Relaxed structures: Ge7C5

In Ge7C5, one Ge atom in 21 (site 5 of 7) was replaced by Al or Mn. All runs used one cell of 36 atoms, in which the atoms and the lattice relaxed.

Ge7C5 (Cm), relaxed in r2SCAN:
{"group": "Cm", "cell": {"a": 12.206, "b": 3.151, "c": 9.494, "beta": 109.3}, "sites": [["C", "2a", 0.015, 0.5, 0.8699], ["C", "2a", 0.3371, 0, 0.1984], ["C", "2a", 0.412, 0.5, 0.5667], ["C", "2a", 0.4215, 0.5, 0.4308], ["C", "2a", 0.4317, 0, 0.3487], ["Ge", "2a", 0.0098, 0, 0.9904], ["Ge", "2a", 0.1132, 0.5, 0.3973], ["Ge", "2a", 0.1686, 0.5, 0.8393], ["Ge", "2a", 0.1745, 0, 0.2229], ["Ge", "2a", 0.1864, 0, 0.6409], ["Ge", "2a", 0.3371, 0.5, 0.0722], ["Ge", "2a", 0.3932, 0, 0.6726]]}

Ge7C5 (Cm), relaxed in PBEsol:
{"group": "Cm", "cell": {"a": 12.191, "b": 3.125, "c": 9.515, "beta": 109.44}, "sites": [["C", "2a", 0.0142, 0.5, 0.8694], ["C", "2a", 0.3383, 0, 0.2], ["C", "2a", 0.4122, 0.5, 0.566], ["C", "2a", 0.4225, 0.5, 0.43], ["C", "2a", 0.4315, 0, 0.35], ["Ge", "2a", 0.0095, 0, 0.9904], ["Ge", "2a", 0.1136, 0.5, 0.397], ["Ge", "2a", 0.1681, 0.5, 0.8403], ["Ge", "2a", 0.1757, 0, 0.2222], ["Ge", "2a", 0.1846, 0, 0.6394], ["Ge", "2a", 0.3374, 0.5, 0.073], ["Ge", "2a", 0.3925, 0, 0.6723]]}

Ge7C5 (Cm), relaxed in HSE06:
{"group": "Cm", "cell": {"a": 12.203, "b": 3.133, "c": 9.49, "beta": 109.38}, "sites": [["C", "2a", 0.0145, 0.5, 0.8693], ["C", "2a", 0.3371, 0, 0.1993], ["C", "2a", 0.4116, 0.5, 0.5657], ["C", "2a", 0.4224, 0.5, 0.4309], ["C", "2a", 0.4322, 0, 0.3495], ["Ge", "2a", 0.0095, 0, 0.99], ["Ge", "2a", 0.1138, 0.5, 0.3976], ["Ge", "2a", 0.168, 0.5, 0.8401], ["Ge", "2a", 0.1752, 0, 0.2221], ["Ge", "2a", 0.1861, 0, 0.6404], ["Ge", "2a", 0.3369, 0.5, 0.0727], ["Ge", "2a", 0.393, 0, 0.6723]]}

Al substituting for Ge (site 5 of 7) in Ge7C5 (Cm), 1 in 21, relaxed in r2SCAN:
36
Lattice="6.0964 -4.6997 0.4187 6.0964 4.6997 0.4187 -3.7645 0 8.7802" pbc="T T T"
Ge 3.837 -1.556 0.922
Al 3.793 1.567 0.975
Ge 9.934 -0.011 1.341
C 3.365 -3.133 2.027
C 3.343 -0.022 2.047
C 3.343 3.155 2.047
Ge 1.305 -0.08 2.091
Ge 7.401 -1.487 2.509
Ge 7.395 1.567 2.463
C 3.958 -3.133 3.421
C 3.936 -0.05 3.433
C 3.936 3.183 3.433
Ge 6.024 -3.133 3.902
Ge 5.966 0.035 4.009
Ge 5.966 3.098 4.009
C 3.532 -1.568 4.153
C 3.51 1.567 4.165
C 9.629 0.002 4.572
C 2.886 -1.573 5.319
C 2.909 1.567 5.347
C 8.982 0.006 5.738
Ge -0.12 0.073 5.754
Ge 2.242 -3.133 6.231
Ge 5.977 -1.639 6.173
Ge 2.277 -0.004 6.248
Ge 2.277 3.137 6.248
Ge 5.941 1.567 6.253
Ge -1.09 -1.502 7.503
Ge -1.127 1.567 7.541
Ge 5.006 -0.064 7.922
C 2.981 -3.133 8.049
C 3.032 -0.008 8.062
C 3.032 3.141 8.062
Ge -3.611 -0.003 8.697
Ge 2.486 -1.563 9.116
Ge 2.438 1.567 9.084

Al substituting for Ge (site 5 of 7) in Ge7C5 (Cm), 1 in 21, relaxed in PBEsol:
36
Lattice="6.0889 -4.6538 0.4058 6.0889 4.6538 0.4058 -3.7805 0 8.8092" pbc="T T T"
Ge 3.835 -1.538 0.929
Al 3.779 1.551 0.965
Ge 9.924 -0.014 1.335
C 3.37 -3.103 2.041
Ge 1.313 -0.094 2.081
C 3.342 -0.017 2.062
C 3.342 3.119 2.062
Ge 7.403 1.551 2.433
Ge 7.402 -1.458 2.487
C 3.937 -3.103 3.435
C 3.913 -0.024 3.447
C 3.913 3.127 3.447
Ge 6.016 -3.103 3.881
Ge 5.954 0.051 4.006
Ge 5.954 3.052 4.006
C 3.534 -1.555 4.152
C 3.512 1.551 4.153
C 9.623 0.004 4.558
C 2.876 -1.559 5.321
C 2.91 1.551 5.347
C 8.965 0.007 5.727
Ge -0.142 0.075 5.745
Ge 2.212 -3.103 6.236
Ge 5.947 -1.626 6.151
Ge 2.259 -0.002 6.254
Ge 5.896 1.551 6.257
Ge 2.259 3.105 6.254
Ge -1.115 -1.473 7.544
Ge -1.158 1.551 7.567
Ge 4.974 -0.078 7.949
C 2.948 -3.103 8.053
C 3.004 -0.008 8.069
C 3.004 3.111 8.069
Ge -3.63 -0.003 8.724
Ge 2.458 -1.548 9.13
Ge 2.406 1.551 9.092

Al substituting for Ge (site 5 of 7) in Ge7C5 (Cm), 1 in 21, relaxed in HSE06:
36
Lattice="6.0904 -4.6748 0.4146 6.0904 4.6748 0.4146 -3.7666 0 8.7776" pbc="T T T"
Ge 3.83 -1.545 0.933
Al 3.785 1.558 0.972
Ge 9.92 -0.013 1.347
C 3.358 -3.117 2.036
Ge 1.307 -0.068 2.085
C 3.334 -0.018 2.054
C 3.334 3.134 2.054
Ge 7.398 -1.49 2.499
Ge 7.396 1.558 2.455
C 3.95 -3.117 3.43
C 3.93 -0.027 3.44
C 3.93 3.144 3.44
Ge 6.008 -3.117 3.901
Ge 5.96 0.034 3.998
Ge 5.96 3.083 3.998
C 3.534 -1.561 4.149
C 3.516 1.558 4.15
C 9.625 0.003 4.564
C 2.883 -1.564 5.309
C 2.909 1.558 5.33
C 8.974 0.006 5.723
Ge -0.123 0.067 5.746
Ge 2.238 -3.117 6.221
Ge 5.968 -1.626 6.16
Ge 2.276 -0.002 6.238
Ge 5.929 1.558 6.237
Ge 2.276 3.118 6.238
Ge -1.101 -1.496 7.508
Ge -1.142 1.558 7.535
Ge 4.989 -0.062 7.923
C 2.966 -3.117 8.036
C 3.022 -0.007 8.05
C 3.022 3.124 8.05
Ge -3.615 -0.004 8.69
Ge 2.475 -1.555 9.104
Ge 2.43 1.558 9.074

Mn substituting for Ge (site 5 of 7) in Ge7C5 (Cm), 1 in 21, spin-polarized, relaxed in r2SCAN:
36
Lattice="6.1122 -4.6422 0.4242 6.1122 4.6422 0.4242 -3.7737 0 8.8915" pbc="T T T"
Mn 3.678 1.547 0.928
Ge 3.883 -1.524 0.957
Ge 9.995 -0.023 1.381
Ge 1.39 0.194 2.017
C 3.383 -3.095 2.076
C 3.404 -0.024 2.129
C 3.404 3.119 2.129
Ge 7.502 -1.741 2.441
Ge 7.37 1.547 2.498
C 3.92 -3.095 3.481
C 3.956 -0.117 3.497
C 3.956 3.212 3.497
Ge 6.028 -0.127 3.923
Ge 6.028 3.221 3.923
Ge 5.951 -3.095 4.161
C 3.525 -1.563 4.203
C 3.543 1.547 4.264
C 9.638 0.016 4.628
C 2.927 -1.55 5.395
C 2.874 1.547 5.406
C 9.039 0.003 5.82
Ge -0.146 -0.109 5.976
Ge 6.018 1.547 6.047
Ge 2.257 -3.095 6.289
Ge 2.282 -0.017 6.346
Ge 2.282 3.112 6.346
Ge 5.966 -1.438 6.4
Ge 4.976 -3.095 8.003
C 2.97 -3.095 8.1
Ge 4.995 0.208 8.107
Ge 4.995 2.887 8.107
C 3.027 0.026 8.171
C 3.027 3.069 8.171
Ge -3.598 -0.001 8.765
Ge 2.514 -1.546 9.19
Ge 2.324 1.547 9.216

Mn substituting for Ge (site 5 of 7) in Ge7C5 (Cm), 1 in 21, spin-polarized, relaxed in PBEsol:
36
Lattice="6.0967 -4.5327 0.4313 6.0967 4.5327 0.4313 -3.76 0 8.9814" pbc="T T T"
Ge 3.874 -1.48 0.977
Mn 3.637 1.511 0.964
Ge 9.971 -0.031 1.408
Ge 1.478 0.193 1.919
C 3.326 -3.022 2.123
C 3.574 0.087 2.159
C 3.574 2.934 2.159
Ge 7.574 -1.704 2.35
Ge 7.328 1.511 2.496
C 3.868 -3.022 3.51
C 3.945 -0.013 3.573
C 3.945 3.034 3.573
Ge 5.948 -3.022 4.068
Ge 6.028 -0.109 4.058
Ge 6.028 3.131 4.058
C 3.512 -1.506 4.227
C 3.547 1.511 4.282
C 9.609 -0.005 4.659
C 2.931 -1.506 5.437
C 2.901 1.511 5.455
C 9.028 -0.004 5.868
Ge -0.165 -0.015 5.995
Ge 5.959 1.511 6.271
Ge 2.255 -3.022 6.352
Ge 5.932 -1.496 6.426
Ge 2.274 -0.007 6.412
Ge 2.274 3.029 6.412
Ge -1.145 1.511 7.806
C 2.962 -3.022 8.156
Ge 4.956 0.097 8.229
Ge 4.956 2.924 8.229
C 2.978 0.034 8.251
C 2.978 2.988 8.251
Ge -3.621 0.012 8.832
Ge 2.476 -1.523 9.264
Ge 2.189 1.511 9.289

Mn substituting for Ge (site 5 of 7) in Ge7C5 (Cm), 1 in 21, spin-polarized, relaxed in HSE06:
36
Lattice="6.1181 -4.6258 0.4173 6.1181 4.6258 0.4173 -3.7867 0 8.8799" pbc="T T T"
Mn 3.732 1.542 0.88
Ge 3.873 -1.511 0.984
Ge 9.991 -0.031 1.402
Ge 1.355 0.102 2.037
C 3.399 -3.084 2.087
C 3.335 -0.026 2.131
C 3.335 3.11 2.131
Ge 7.473 -1.644 2.454
Ge 7.431 1.542 2.498
C 3.948 -3.084 3.49
C 3.926 -0.055 3.499
C 3.926 3.139 3.499
Ge 5.991 -0.099 3.921
Ge 5.991 3.183 3.921
Ge 5.986 -3.084 4.082
C 3.541 -1.546 4.209
C 3.535 1.542 4.223
C 9.659 0.004 4.626
C 2.918 -1.545 5.383
C 2.898 1.542 5.386
C 9.037 0.003 5.8
Ge -0.125 -0.084 5.913
Ge 5.983 1.542 6.098
Ge 2.235 -3.084 6.269
Ge 5.993 -1.458 6.33
Ge 2.301 -0.008 6.332
Ge 2.301 3.091 6.332
Ge 4.935 -3.084 7.937
C 2.941 -3.084 8.079
C 3.056 0.018 8.147
Ge 5.016 0.139 8.087
Ge 5.016 2.945 8.087
C 3.056 3.065 8.147
Ge -3.618 -0.008 8.754
Ge 2.5 -1.534 9.171
Ge 2.383 1.542 9.196
